Computed properties of Nb2TaVPb4Sb4 (I4mm)

This crystal was modelled from NbVGe2Sb2 (P4mm) by replacing 50% of the V by Ta in an ordered pattern, then replacing Ge by Pb.

How was it computed?
VASP relaxed the cell in r2SCAN, with PBE PAW potentials (V_sv, Nb_sv, Sb, Ta_pv, Pb_d), a 500 eV cutoff, Gaussian smearing of 0.1 eV. That geometry also served for LAK (VASP). A copy was also relaxed with PBEsol (VASP) and the machine-learned potential PET-OMat-S.

Computing times, on virtual CPUs of a shared Intel Xeon server
Method | k-points | One run
r2SCAN (VASP) | 6×6×6 | not given
r2SCAN (GPAW) | 6×6×6 | 42 min on 8 CPUs
PBEsol (VASP) | 6×6×6 | not given
LAK (VASP) | 6×6×6 | not given
MGGAC (VASP) | 6×6×6 | not given
PET-OMat-S | n/a | under 1 s on 1 CPU
PBEsol+DMFT (w2dynamics) | 6×6×6 | not given
One run is the wall time to compute the 12-atom cell from scratch, at fixed geometry with those k-points, plus any analysis of its bands, orbitals and charges, which differs between methods. DMFT's k-points and times are for primitive cells, which can have fewer atoms, and one run covers its bands and all the iterations of its loop.

r2SCAN tends to overstate a metal's moments. The density of states is a broadened average over interpolated bands, and can be 20% or more from the value at the Fermi level itself. The spins were started parallel, and another order may lie lower.

Where are the atoms?
{"space_group": "I4mm (No. 107)", "abc_angstrom": [5.761, 5.761, 16.925], "angles": [90, 90, 90], "sites": [["Ta", "2a", 0, 0, 0.2573], ["V", "2a", 0, 0, 0.7625], ["Pb", "8c", 0.2503, 0.2503, 0.1225], ["Nb", "4b", 0, 0.5, 0.4872], ["Sb", "4b", 0, 0.5, 0.3146], ["Sb", "2a", 0, 0, 0.4277], ["Sb", "2a", 0, 0, 0.9276]]}

What does the calculation predict?
Method | Formation energy (eV/atom) | Spin moment per atom (μB) | Volume per atom (Å³) | Density of states within 0.4 eV of E_F (states/eV per atom)
r2SCAN | 0.213 | 0.18 | 23.40 | 0.45
PBEsol | 0.243 | 0.11 | 22.51 | 0.54
PET-OMat-S | 0.269 | n/a | 23.63 | n/a
LAK | n/a | 0.18 | n/a | 0.40

It has no band gap in r2SCAN, and the states at the Fermi level are mainly V d and Nb d. Dynamical mean-field theory (PBEsol+DMFT in w2dynamics; U = 3 eV and J = 0.48 eV on Nb d; U = 4.9 eV and J = 0.64 eV on V d; a static U of 2 eV on Sb p) describes the paramagnet at 600 K. Such results depend on U and J, and some true Mott insulators stay metals. The paramagnet is a bad metal, in which d electrons of V scatter too strongly to form quasiparticles, so it has no mass enhancement. It has unscreened d moments of up to 2.3 μB.

What is known of its stability?
At 0 K, PET-OMat-S finds a vibration that is very soft or unstable. In r2SCAN it is unstable against its elements.